Relaxed structures: Au2O3

Films of Au2O3 with (010) faces were cut to different thicknesses. Each has the bulk's composition, and bare surfaces. The in-plane lattice was held at the bulk's, and all atoms relaxed.

The (010) surface of Au2O3 (Fdd2), 6.4 Å film, relaxed in r2SCAN (VASP):
10
Lattice="3.9044 0 0 -1.9522 5.283 0 0 0 18.3162" pbc="T T F"
O 0.533 2.566 6.554
Au -0.868 3.843 7.06
O 1.716 5.274 7.361
Au 0.953 1.404 8.056
O 2.324 2.761 8.693
O 1.347 0.119 9.623
Au 1.929 4.046 10.26
O 0.74 2.632 10.956
Au 2.06 1.202 11.256
O 1.509 5.208 11.763

The (010) surface of Au2O3 (Fdd2), 9.6 Å film, relaxed in r2SCAN (VASP):
15
Lattice="3.9044 0 0 -1.9522 5.283 0 0 0 21.5225" pbc="T T F"
O 0.603 2.587 6.546
Au -0.794 3.879 7.047
O 3.725 0.004 7.393
Au 0.995 1.435 8.067
O 2.371 2.81 8.677
O 1.327 0.184 9.695
Au 1.864 4.055 10.192
O 0.621 2.642 10.761
Au 1.864 1.228 11.331
O 1.327 5.099 11.828
O 2.371 2.473 12.845
Au 0.995 3.848 13.456
O -0.179 5.279 14.129
Au 3.111 1.404 14.475
O 0.603 2.696 14.977

The (010) surface of Au2O3 (Fdd2), 12.8 Å film, relaxed in r2SCAN (VASP):
20
Lattice="3.9044 0 0 -1.9522 5.283 0 0 0 24.7289" pbc="T T F"
O 0.643 2.573 6.538
Au -0.755 3.864 7.039
O 1.81 5.27 7.391
Au 1.032 1.42 8.059
O 2.409 2.792 8.67
O 1.358 0.174 9.69
Au 1.892 4.037 10.179
O 0.642 2.636 10.764
Au 1.87 1.216 11.337
O 1.342 5.075 11.814
O 2.319 2.434 12.915
Au 0.894 3.858 13.392
O -0.334 5.278 13.965
Au 2.868 1.395 14.55
O 0.382 2.815 15.039
O 3.385 0.15 16.059
Au 0.056 4.062 16.67
O 2.786 2.628 17.338
Au 0.221 1.222 17.689
O -0.333 5.214 18.191
